Relaxed structures from a DFT study of Ba on Hf's site in HfO2 (P21/c)

They can include metastable forms and reference structures, such as a clean host or a free molecule. Learned potentials proposed many of the starting structures, and made any amorphous part.

A periodic cell (BaHf23O48, charge +1, net moment 1 μB), relaxed in DD-RSH-CAM:
72
Lattice="5.9776 -5.1817 -5.2301 5.9776 5.1817 -5.2301 3.3847 0 10.4407" pbc="T T T"
O 8.436 0.807 -7.027
Hf 10.168 -0.275 -6.795
O 8.924 -1.869 -5.866
O 10.882 1.184 -5.389
O 6.255 -1.328 -5.124
O 11.303 -1.275 -5.104
O 7.926 1.822 -4.443
Hf 9.771 2.561 -4.372
Hf 9.826 -2.28 -4.034
Hf 6.826 0.206 -3.745
Hf 12.019 0.23 -3.748
O 8.653 -0.699 -3.494
O 7.957 -3.07 -2.925
O 10.485 1.413 -2.76
O 5.253 1.27 -2.742
O 5.223 -3.833 -2.639
O 5.772 -1.285 -2.56
O 10.872 -1.265 -2.504
O 5.637 3.719 -2.489
O 7.945 -4.069 -1.904
O 7.61 0.951 -1.887
O 12.792 0.951 -1.937
O 2.43 0.857 -1.735
Hf 4.189 -0.226 -1.55
Hf 14.418 -0.236 -1.581
Hf 9.293 -0.143 -1.552
Hf 6.447 -2.745 -1.221
Hf 6.388 2.359 -1.117
O 2.914 -1.675 -0.777
O 8.099 -1.581 -0.796
O 8.094 3.604 -0.84
O 9.997 1.286 -0.156
O 4.817 1.242 -0.099
O 5.345 -1.333 0.014
O 10.404 -1.247 0.094
O 7.225 -3.55 0.616
O 12.361 1.602 0.741
O 7.189 1.678 0.709
Hf 8.84 -2.356 1.009
Hf 8.865 2.792 1.044
Ba 1.247 -0.08 1.257
Hf 5.974 0.226 1.465
Hf 11.103 0.189 1.494
O 7.641 -0.922 1.808
O 7.667 4.236 1.825
O 3.432 -0.964 1.932
O 12.699 -1.015 1.894
O 9.551 -3.839 2.388
O 9.539 1.328 2.429
O 4.514 1.39 2.501
O 9.997 3.844 2.649
O 9.941 -1.302 2.653
O 5.187 -1.18 2.919
O 6.804 0.987 3.32
Hf 8.375 -0.213 3.668
Hf 3.542 -0.23 3.841
Hf 10.566 -2.712 3.936
Hf 10.592 2.338 4.044
Hf 5.57 2.418 4.13
Hf 5.645 -2.87 4.163
O 7.264 -1.676 4.487
O 7.088 3.638 4.495
O 9.159 -3.838 4.943
O 9.089 1.156 5.076
O 4.06 1.273 5.118
O 9.365 3.68 5.068
O 4.486 -1.288 5.373
O 6.337 1.631 5.97
Hf 8.089 -2.447 6.319
Hf 7.962 2.765 6.288
Hf 5.153 0.182 6.773
O 6.821 -0.959 7.078

A periodic cell (BaHf23O48, charge +3, net moment 1 μB), relaxed in DD-RSH-CAM:
72
Lattice="5.9776 -5.1817 -5.2301 5.9776 5.1817 -5.2301 3.3847 0 10.4407" pbc="T T T"
O 8.513 0.96 -7.104
Hf 10.214 -0.196 -6.814
Hf 7.286 2.396 -6.291
O 9.003 -1.749 -5.935
O 10.852 1.27 -5.312
O 6.081 3.821 -5.276
O 11.402 -1.25 -5.177
O 6.187 -1.221 -5.182
O 8.096 1.584 -4.489
Hf 9.971 -2.384 -4.201
Hf 9.832 2.611 -4.138
Hf 6.737 0.241 -3.768
Hf 12.069 0.189 -3.772
O 8.001 -2.476 -3.476
O 8.413 -1.094 -3.451
O 5.248 1.295 -2.76
O 10.457 1.217 -2.731
O 5.278 -3.781 -2.648
O 10.85 -1.377 -2.577
O 5.736 -1.263 -2.548
O 8.427 3.525 -2.528
O 5.656 3.756 -2.504
O 12.826 0.961 -1.977
O 7.626 0.85 -1.928
O 2.461 0.92 -1.73
Hf 14.495 -0.184 -1.579
Hf 4.146 -0.247 -1.52
Hf 9.337 -0.184 -1.501
O 7.686 -4.406 -1.394
Hf 6.409 -2.721 -1.178
Hf 6.374 2.304 -1.223
O 8.214 3.392 -1.113
O 8.129 -1.652 -0.824
O 2.879 -1.498 -0.431
O 4.867 1.252 -0.151
O 10.004 1.286 -0.139
O 5.339 -1.313 0.051
O 10.443 -1.222 0.07
O 7.261 -3.537 0.624
O 12.376 1.636 0.681
O 7.214 1.725 0.668
Hf 8.903 -2.351 1.005
Hf 8.949 2.726 1.124
Ba 1.298 0.187 1.355
Hf 6.047 0.182 1.441
Hf 11.148 0.245 1.505
O 7.76 4.255 1.742
O 7.683 -0.922 1.807
O 12.735 -0.933 1.865
O 9.599 -3.809 2.384
O 4.327 1.169 2.354
O 9.542 1.349 2.483
O 4.96 -1.364 2.655
O 9.974 -1.263 2.651
O 10.052 3.857 2.684
O 6.708 0.946 3.294
Hf 8.397 -0.18 3.677
Hf 3.629 -0.178 3.805
Hf 10.618 -2.641 3.952
Hf 5.654 -2.844 4.102
Hf 5.634 2.452 4.147
O 7.173 3.633 4.445
O 7.209 -1.603 4.477
O 9.171 -3.757 4.929
O 4.104 1.304 5.08
O 9.1 1.269 5.074
O 4.468 -1.258 5.336
O 6.373 1.673 5.973
Hf 8.067 -2.413 6.292
Hf 8.007 2.858 6.288
Hf 5.179 0.218 6.77
O 6.766 -1.002 7.161
